Relaxed structures: RbH2PO4

The crystal structure of RbH2PO4 was changed from P21/c to Fdd2, I-42d or P21/m. The composition was held, and the atoms and the lattice relaxed within each structure's symmetry.

RbH2PO4 (P21/c), relaxed in PBE:
{"group": "P2_1/c", "cell": {"a": 7.818, "b": 6.405, "c": 9.564, "beta": 108.63}, "sites": [["H", "2a", 0, 0, 0], ["H", "2c", 0, 0, 0.5], ["H", "4e", 0.3466, 0.7234, 0.8343], ["O", "4e", 0.0766, 0.5981, 0.4298], ["O", "4e", 0.1591, 0.5274, 0.0176], ["O", "4e", 0.3223, 0.6623, 0.6782], ["O", "4e", 0.3842, 0.744, 0.4457], ["P", "4e", 0.2311, 0.7441, 0.5227], ["Rb", "4e", 0.2721, 0.2365, 0.7982]]}

RbH2PO4 (Fdd2), relaxed in PBE:
{"group": "Fdd2", "cell": {"a": 10.928, "b": 11.126, "c": 7.41}, "sites": [["H", "16b", 0.0728, 0.2937, 0.6314], ["O", "16b", 0.0261, 0.1134, 0.1383], ["O", "16b", 0.1134, 0.4741, 0.8792], ["P", "8a", 0, 0, 0.248], ["Rb", "8a", 0, 0, 0.7678]]}

RbH2PO4 (I-42d), unstable to distortion according to a learned potential, relaxed in PBE:
{"group": "I-42d", "cell": {"a": 7.717, "c": 7.388}, "sites": [["H", "8d", 0.1309, 0.25, 0.125], ["O", "16e", 0.0935, 0.6369, 0.371], ["P", "4a", 0, 0, 0], ["Rb", "4b", 0, 0, 0.5]]}

RbH2PO4 (P21/m), unstable to distortion according to a learned potential, relaxed in PBE:
{"group": "P2_1/m", "cell": {"a": 4.936, "b": 6.255, "c": 7.619, "beta": 106.05}, "sites": [["H", "2b", 0.5, 0, 0], ["H", "2e", 0.1729, 0.75, 0.3586], ["O", "2e", 0.0087, 0.25, 0.6027], ["O", "2e", 0.4699, 0.75, 0.3331], ["O", "4f", 0.2932, 0.0454, 0.8783], ["P", "2e", 0.297, 0.25, 0.7614], ["Rb", "2e", 0.2048, 0.25, 0.2609]]}
